Relaxed structures: Sc4O

Films of Sc4O with (110) faces were cut to different thicknesses. Each has the bulk's composition, and bare surfaces. The in-plane lattice was held at the bulk's, and all atoms relaxed.

The (110) surface of Sc4O (Cmce), 5.6 Å film, relaxed in PBEsol:
10
Lattice="6.5145 0.0003 0 -0.0005 5.1194 0 0 0 17.7729" pbc="T T F"
Sc 5.969 1.105 6.756
Sc 2.81 1.562 6.877
O 4.669 2.49 7.368
Sc 0.336 3.554 8.319
Sc 3.673 4.094 8.396
Sc 4.612 1.534 9.377
Sc 1.434 0.994 9.454
O 3.617 5.049 10.406
Sc 5.474 4.122 10.897
Sc 2.315 3.664 11.015

The (110) surface of Sc4O (Cmce), 8.4 Å film, relaxed in PBEsol:
15
Lattice="6.5145 0.0003 0 -0.0005 5.1194 0 0 0 20.5657" pbc="T T F"
Sc 6.247 1.186 6.731
Sc 3.173 1.476 6.755
O 4.853 2.523 7.413
Sc 0.06 3.668 8.322
Sc 3.466 3.958 8.471
Sc 1.639 1.184 9.357
Sc 4.794 1.365 9.368
O 3.352 0.001 10.283
Sc 1.909 3.757 11.197
Sc 5.065 3.938 11.209
Sc 3.238 1.164 12.095
Sc 0.129 1.454 12.243
O 1.851 2.599 13.153
Sc 3.53 3.646 13.811
Sc 0.457 3.936 13.835

The (110) surface of Sc4O (Cmce), 11.2 Å film, relaxed in PBEsol:
20
Lattice="6.5145 0.0003 0 -0.0005 5.1194 0 0 0 23.3588" pbc="T T F"
Sc 6.263 1.203 6.724
Sc 3.186 1.455 6.743
O 4.847 2.514 7.402
Sc 0.041 3.682 8.344
Sc 3.439 3.939 8.473
Sc 1.647 1.196 9.345
Sc 4.786 1.344 9.347
O 3.34 5.115 10.293
Sc 1.861 3.797 11.243
Sc 5.005 3.931 11.161
Sc 3.263 1.238 12.116
Sc 0.118 1.371 12.198
O 1.783 2.555 13.066
Sc 3.475 3.756 14.013
Sc 0.336 3.902 14.011
Sc 1.684 1.378 14.886
Sc 5.082 1.123 15.014
O 0.275 5.073 15.957
Sc 5.371 3.763 16.634
Sc 1.935 4.014 16.616
